Relaxed structures: TaMoS2Se2

One point defect at a time was put into TaMoS2Se2: Se vacancy (next to 3 Ta); Ta-on-Mo antisite. The perfect cell has 24 atoms. Its lattice was held, and the atoms relaxed.

A neutral Se vacancy (next to 3 Ta) in TaMoS2Se2 (R3m), 24-atom cell, relaxed in r2SCAN+D3(BJ) (VASP):
{"group": "R3m", "cell": {"a": 6.63, "c": 37.319}, "sites": [["Mo", "3a", 0, 0, 0.3353], ["Mo", "9b", 0, 0.5, 0.3348], ["S", "3a", 0, 0, 0.199], ["S", "3a", 0, 0, 0.708], ["S", "9b", 0.0019, 0.5009, 0.7083], ["S", "9b", 0.1674, 0.3348, 0.5454], ["Se", "3a", 0, 0, 0.6235], ["Se", "9b", 0.1675, 0.3351, 0.957], ["Se", "9b", 0.1683, 0.3366, 0.4554], ["Ta", "3a", 0, 0, 0.8359], ["Ta", "9b", 0.1837, 0.3673, 0.1699]]}

A neutral Se vacancy (next to 3 Ta) in TaMoS2Se2 (R3m), 24-atom cell, relaxed in PBE+D3(BJ) (VASP):
{"group": "R3m", "cell": {"a": 6.587, "c": 36.301}, "sites": [["Mo", "3a", 0, 0, 0.8355], ["Mo", "9b", 0.1667, 0.3334, 0.1681], ["S", "3a", 0, 0, 0.2093], ["S", "3a", 0, 0, 0.702], ["S", "9b", 0.0025, 0.5012, 0.2096], ["S", "9b", 0.1671, 0.3341, 0.0468], ["Se", "3a", 0, 0, 0.1219], ["Se", "9b", 0.1678, 0.3355, 0.4553], ["Se", "9b", 0.1679, 0.3359, 0.9536], ["Ta", "3a", 0, 0, 0.3359], ["Ta", "9b", 0.1816, 0.3632, 0.6698]]}

A neutral Ta-on-Mo antisite in TaMoS2Se2 (R3m), 24-atom cell, relaxed in r2SCAN+D3(BJ) (VASP):
{"group": "R3m", "cell": {"a": 6.63, "c": 37.319}, "sites": [["Mo", "9b", 0.167, 0.3339, 0.1684], ["S", "3a", 0, 0, 0.2077], ["S", "3a", 0, 0, 0.7092], ["S", "9b", 0.0041, 0.5021, 0.2083], ["S", "9b", 0.1669, 0.3337, 0.0428], ["Se", "3a", 0, 0, 0.1239], ["Se", "3a", 0, 0, 0.6224], ["Se", "9b", 0.0033, 0.5016, 0.1234], ["Se", "9b", 0.1668, 0.3336, 0.9555], ["Ta", "3a", 0, 0, 0.3352], ["Ta", "3a", 0, 0, 0.8356], ["Ta", "9b", 0.1675, 0.3351, 0.6685]]}

A neutral Ta-on-Mo antisite in TaMoS2Se2 (R3m), 24-atom cell, relaxed in PBE+D3(BJ) (VASP):
{"group": "R3m", "cell": {"a": 6.587, "c": 36.301}, "sites": [["Mo", "9b", 0.1671, 0.3341, 0.1686], ["S", "3a", 0, 0, 0.2091], ["S", "3a", 0, 0, 0.711], ["S", "9b", 0.0001, 0.5, 0.7111], ["S", "9b", 0.0045, 0.5022, 0.2098], ["Se", "3a", 0, 0, 0.1223], ["Se", "3a", 0, 0, 0.6205], ["Se", "9b", 0.0037, 0.5019, 0.1217], ["Se", "9b", 0.1668, 0.3335, 0.9537], ["Ta", "3a", 0, 0, 0.3354], ["Ta", "3a", 0, 0, 0.8357], ["Ta", "9b", 0.1669, 0.3338, 0.6686]]}
